Monoclinic VSnPt2Se8 from first principles

The starting structure is that of SnSe2 (P-3m1), with 1/2 of the Sn replaced by Pt and 1/4 of the Sn replaced by V in one ordered arrangement.

rVV10: plane-wave DFT (our DFT code), gave the structure
HSE06: hybrid DFT (our DFT code), at the rVV10 geometry
r2SCAN+rVV10: meta-GGA DFT (VASP), at the rVV10 geometry

Computing times, on virtual CPUs of a shared AMD EPYC server
Method | k-points | One run
rVV10 (our DFT code) | 5×5×6 | 99 s on 2 CPUs
r2SCAN+rVV10 (VASP) | 5×5×6 | not given
HSE06 (our DFT code) | 5×5×6 | 2.6 min on 16 CPUs
PBEsol+DMFT (w2dynamics) | 6×6×6 | not given
One run is the wall time to compute the 12-atom cell from scratch, at fixed geometry with those k-points, plus any analysis of its bands, orbitals and charges, which differs between methods. DMFT's k-points and times are for primitive cells, which can have fewer atoms, and one run covers its bands and all the iterations of its loop.

HSE06 tends to make a metal's bands too wide and its moments too large, so a GGA is often nearer to measurement. Bulk VSnPt2Se8 was computed with parallel spins. At its relaxed geometry under rVV10, the lower of two antiparallel starts ends about 40 meV per magnetic atom higher, and no other order was tried. The geometry comes from the rVV10 functional, which tends to make lattice constants too large, by up to about 3%.

The crystal is monoclinic (C2/m). Its primitive cell in fractional coordinates:
a, b, c = 7.627, 7.627, 5.455 Å; α, β, γ = 89.56°, 89.56°, 60.44°
V 0.5 0.5 0
Se 0.1787 0.1787 0.7462
Se 0.8192 0.3534 0.2674
Se 0.6671 0.6671 0.7517
Se 0.3534 0.8192 0.2674
Se 0.6466 0.1808 0.7326
Se 0.3329 0.3329 0.2483
Se 0.1808 0.6466 0.7326
Se 0.8213 0.8213 0.2538
Sn 0 0 0
Pt 0.5 0 0
Pt 0 0.5 0

Property | Method and value
Formation energy (eV/atom) | rVV10 gives −0.370
Spin moment per atom (μB) | rVV10 gives 0.12, HSE06 gives 0.16, r2SCAN+rVV10 gives 0.13
Volume per atom (Å³) | rVV10 gives 23.00
Bulk modulus (GPa) | rVV10 gives 49

It has no band gap in rVV10, and the states at the Fermi level are mainly Se p and V d. It has none in HSE06 either. r2SCAN-L in the program VASP has no result, as it failed a test of convergence. Dynamical mean-field theory (PBEsol+DMFT in w2dynamics; U = 4.9 eV and J = 0.64 eV on V d; a static U of 3 eV on Se p) describes the paramagnet at 600 K. Such results depend on U and J, and some true Mott insulators stay metals. The paramagnet is a metal whose quasiparticles are damped, so its mass enhancement is rough. It has a mass enhancement of 2.6 and unscreened d moments of up to 1.7 μB.

At 0 K, rVV10 finds no imaginary vibration at the zone centre.